Computed properties of NaVO2S (P4/mmm)

This crystal was derived from KTaO2S (P4/mmm; itself made from KTaO3 by substitution) by replacing K by Na, then replacing Ta by V.

PBEsol: plane-wave DFT (our DFT code), gave the structure
PET-OMat-S: machine-learned potential, relaxed for itself

Computing times, on virtual CPUs of a shared Intel Xeon (Granite Rapids) server
Method | k-points | One run
PBEsol (our DFT code) | 10×10×8 | 24 s on 1 CPU
r2SCAN (VASP) | 10×10×8 | not given
PET-OMat-S | n/a | under 1 s on 1 CPU
One run is the wall time to compute the 5-atom cell from scratch, at fixed geometry with those k-points, plus any analysis of its bands, orbitals and charges, which differs between methods.

A machine-learned potential finds that this structure, once disturbed, distorts and gains at least 142 meV per atom. The density of states is a broadened average over interpolated bands, and can be 20% or more from the value at the Fermi level itself. The orbitals' densities at the program's own Fermi level add up to more than the PBEsol density of states. Two such values in three are over 10% too low, and some by half. The formation energy's elemental references include the S8 molecule.

data_NaVO2S
_symmetry_space_group_name_H-M 'P4/mmm'
_symmetry_Int_Tables_number 123
_cell_length_a 3.697
_cell_length_b 3.697
_cell_length_c 4.764
_cell_angle_alpha 90
_cell_angle_beta 90
_cell_angle_gamma 90
loop_
_atom_site_label
_atom_site_fract_x
_atom_site_fract_y
_atom_site_fract_z
O1 0 0.5 0
S1 0 0 0.5
Na1 0.5 0.5 0.5
V1 0 0 0

At 0 K, PBEsol finds it unstable, with imaginary vibration at the zone centre (down to 429i cm⁻¹).

Property | PBEsol | PET-OMat-S
Formation energy (eV/atom) | −1.658 | n/a
Volume per atom (Å³) | 13.02 | 13.72
Bulk modulus (GPa) | n/a | 117
Density of states at E_F (states/eV per atom) | 0.11 | n/a
Highest phonon at Γ (cm⁻¹) | 461 | 445

It has no band gap in PBEsol, and the states at the Fermi level are mainly O p, S p and V d.